Relaxed structures: AgSbF6

Hydrostatic pressure was applied to AgSbF6. The atoms and the lattice relaxed at each pressure.

AgSbF6 (R-3), relaxed in LDA (GPAW) (doubtful: it relaxed to a cell whose proportions differ from the given one's by over 8%):
{"group": "R-3", "cell": {"a": 5.059, "c": 15.114}, "sites": [["Ag", "3a", 0, 0, 0], ["F", "18f", 0.016, 0.38, 0.0942], ["Sb", "3b", 0, 0, 0.5]]}

AgSbF6 (R-3), relaxed in PBEsol+D3(BJ) (SIESTA):
{"group": "R-3", "cell": {"a": 5.125, "c": 14.643}, "sites": [["Ag", "3a", 0, 0, 0], ["F", "18f", 0.0001, 0.612, 0.9099], ["Sb", "3b", 0, 0, 0.5]]}

AgSbF6 (R-3), at 3 GPa, relaxed in PBEsol (our DFT code):
{"group": "R-3", "cell": {"a": 5.132, "c": 14.883}, "sites": [["Ag", "3a", 0, 0, 0], ["F", "18f", 0.0122, 0.3863, 0.0924], ["Sb", "3b", 0, 0, 0.5]]}

AgSbF6 (R-3), at 3 GPa, relaxed in LDA (GPAW):
{"group": "R-3", "cell": {"a": 4.991, "c": 14.243}, "sites": [["Ag", "3a", 0, 0, 0], ["F", "18f", 0.0015, 0.61, 0.0906], ["Sb", "3b", 0, 0, 0.5]]}

AgSbF6 (R-3), at 3 GPa, relaxed in r2SCAN (our DFT code):
{"group": "R-3", "cell": {"a": 5.12, "c": 14.725}, "sites": [["Ag", "3a", 0, 0, 0], ["F", "18f", 0.0097, 0.6161, 0.0923], ["Sb", "3b", 0, 0, 0.5]]}

AgSbF6 (R-3), at 3 GPa, relaxed in HISS (our DFT code):
{"group": "R-3", "cell": {"a": 5.148, "c": 15.331}, "sites": [["Ag", "3a", 0, 0, 0], ["F", "18f", 0.0219, 0.3888, 0.0956], ["Sb", "3b", 0, 0, 0.5]]}

AgSbF6 (R-3), at 3 GPa, relaxed in HSE06 (our DFT code):
{"group": "R-3", "cell": {"a": 5.186, "c": 15.25}, "sites": [["Ag", "3a", 0, 0, 0], ["F", "18f", 0.0205, 0.6295, 0.0949], ["Sb", "3b", 0, 0, 0.5]]}

AgSbF6 (R-3), at 3 GPa, relaxed in PBEsol+D3(BJ) (SIESTA):
{"group": "R-3", "cell": {"a": 5.073, "c": 14.105}, "sites": [["Ag", "3a", 0, 0, 0], ["F", "18f", 0.0082, 0.3997, 0.9115], ["Sb", "3b", 0, 0, 0.5]]}

AgSbF6 (R-3), at 6 GPa, relaxed in PBEsol (our DFT code):
{"group": "R-3", "cell": {"a": 5.051, "c": 14.309}, "sites": [["Ag", "3a", 0, 0, 0], ["F", "18f", 0.0007, 0.6087, 0.0903], ["Sb", "3b", 0, 0, 0.5]]}

AgSbF6 (R-3), at 6 GPa, relaxed in LDA (GPAW):
{"group": "R-3", "cell": {"a": 4.94, "c": 13.837}, "sites": [["Ag", "3a", 0, 0, 0], ["F", "18f", 0.0055, 0.6054, 0.9108], ["Sb", "3b", 0, 0, 0.5]]}

AgSbF6 (R-3), at 6 GPa, relaxed in r2SCAN (our DFT code):
{"group": "R-3", "cell": {"a": 5.051, "c": 14.203}, "sites": [["Ag", "3a", 0, 0, 0], ["F", "18f", 0.0006, 0.6026, 0.0904], ["Sb", "3b", 0, 0, 0.5]]}

AgSbF6 (R-3), at 6 GPa, relaxed in HISS (our DFT code):
{"group": "R-3", "cell": {"a": 5.07, "c": 14.554}, "sites": [["Ag", "3a", 0, 0, 0], ["F", "18f", 0.0089, 0.6119, 0.0925], ["Sb", "3b", 0, 0, 0.5]]}

AgSbF6 (R-3), at 6 GPa, relaxed in HSE06 (our DFT code):
{"group": "R-3", "cell": {"a": 5.095, "c": 14.562}, "sites": [["Ag", "3a", 0, 0, 0], ["F", "18f", 0.0077, 0.3976, 0.0921], ["Sb", "3b", 0, 0, 0.5]]}

AgSbF6 (R-3), at 6 GPa, relaxed in PBEsol+D3(BJ) (SIESTA):
{"group": "R-3", "cell": {"a": 5.028, "c": 13.714}, "sites": [["Ag", "3a", 0, 0, 0], ["F", "18f", 0.0141, 0.6071, 0.9126], ["Sb", "3b", 0, 0, 0.5]]}

AgSbF6 (R-3), at 12 GPa, relaxed in PBEsol (our DFT code) (doubtful):
{"group": "R-3", "cell": {"a": 4.953, "c": 13.656}, "sites": [["Ag", "3a", 0, 0, 0], ["F", "18f", 0.0108, 0.406, 0.9118], ["Sb", "3b", 0, 0, 0.5]]}

AgSbF6 (R-3), at 12 GPa, relaxed in LDA (GPAW):
{"group": "R-3", "cell": {"a": 4.867, "c": 13.317}, "sites": [["Ag", "3a", 0, 0, 0], ["F", "18f", 0.0141, 0.4107, 0.9123], ["Sb", "3b", 0, 0, 0.5]]}

AgSbF6 (R-3), at 12 GPa, relaxed in r2SCAN (our DFT code):
{"group": "R-3", "cell": {"a": 4.958, "c": 13.614}, "sites": [["Ag", "3a", 0, 0, 0], ["F", "18f", 0.0095, 0.6001, 0.9115], ["Sb", "3b", 0, 0, 0.5]]}

AgSbF6 (R-3), at 12 GPa, relaxed in HISS (our DFT code):
{"group": "R-3", "cell": {"a": 4.965, "c": 13.806}, "sites": [["Ag", "3a", 0, 0, 0], ["F", "18f", 0.0036, 0.5987, 0.9102], ["Sb", "3b", 0, 0, 0.5]]}

AgSbF6 (R-3), at 12 GPa, relaxed in HSE06 (our DFT code):
{"group": "R-3", "cell": {"a": 4.984, "c": 13.846}, "sites": [["Ag", "3a", 0, 0, 0], ["F", "18f", 0.0047, 0.4059, 0.9104], ["Sb", "3b", 0, 0, 0.5]]}

AgSbF6 (R-3), at 12 GPa, relaxed in PBEsol+D3(BJ) (SIESTA):
{"group": "R-3", "cell": {"a": 4.959, "c": 13.187}, "sites": [["Ag", "3a", 0, 0, 0], ["F", "18f", 0.023, 0.6078, 0.9134], ["Sb", "3b", 0, 0, 0.5]]}
